Relaxed structures: CoGe

Biaxial strain was applied to CoGe in the (001) plane. Positive strain is tensile. The atoms and the rest of the lattice relaxed, so that the only stress is the imposed one.

CoGe (C2/m), +0.8% biaxial strain in the (001) plane, relaxed in LDA:
{"group": "C2/m", "cell": {"a": 11.528, "b": 3.701, "c": 4.797, "beta": 99.57}, "sites": [["Co", "2a", 0, 0, 0], ["Co", "2c", 0, 0, 0.5], ["Co", "4i", 0.1961, 0, 0.3259], ["Ge", "4i", 0.0701, 0.5, 0.2818], ["Ge", "4i", 0.1831, 0, 0.8177]]}

CoGe (C2/m), +1.6% biaxial strain in the (001) plane, relaxed in LDA:
{"group": "C2/m", "cell": {"a": 11.62, "b": 3.731, "c": 4.776, "beta": 99.68}, "sites": [["Co", "2a", 0, 0, 0], ["Co", "2c", 0, 0, 0.5], ["Co", "4i", 0.1952, 0, 0.3259], ["Ge", "4i", 0.0701, 0.5, 0.2823], ["Ge", "4i", 0.183, 0, 0.8177]]}

CoGe (C2/m), +2.4% biaxial strain in the (001) plane, relaxed in LDA:
{"group": "C2/m", "cell": {"a": 11.711, "b": 3.76, "c": 4.756, "beta": 99.84}, "sites": [["Co", "2a", 0, 0, 0], ["Co", "2c", 0, 0, 0.5], ["Co", "4i", 0.1944, 0, 0.326], ["Ge", "4i", 0.0701, 0.5, 0.2829], ["Ge", "4i", 0.1829, 0, 0.8179]]}

CoGe (C2/m), +2.4% biaxial strain in the (001) plane, other dimensions held, relaxed in LDA:
{"group": "C2/m", "cell": {"a": 11.711, "b": 3.76, "c": 4.824, "beta": 99.71}, "sites": [["Co", "2a", 0, 0, 0], ["Co", "2c", 0, 0, 0.5], ["Co", "4i", 0.1942, 0, 0.3252], ["Ge", "4i", 0.0694, 0.5, 0.2817], ["Ge", "4i", 0.1829, 0, 0.8165]]}
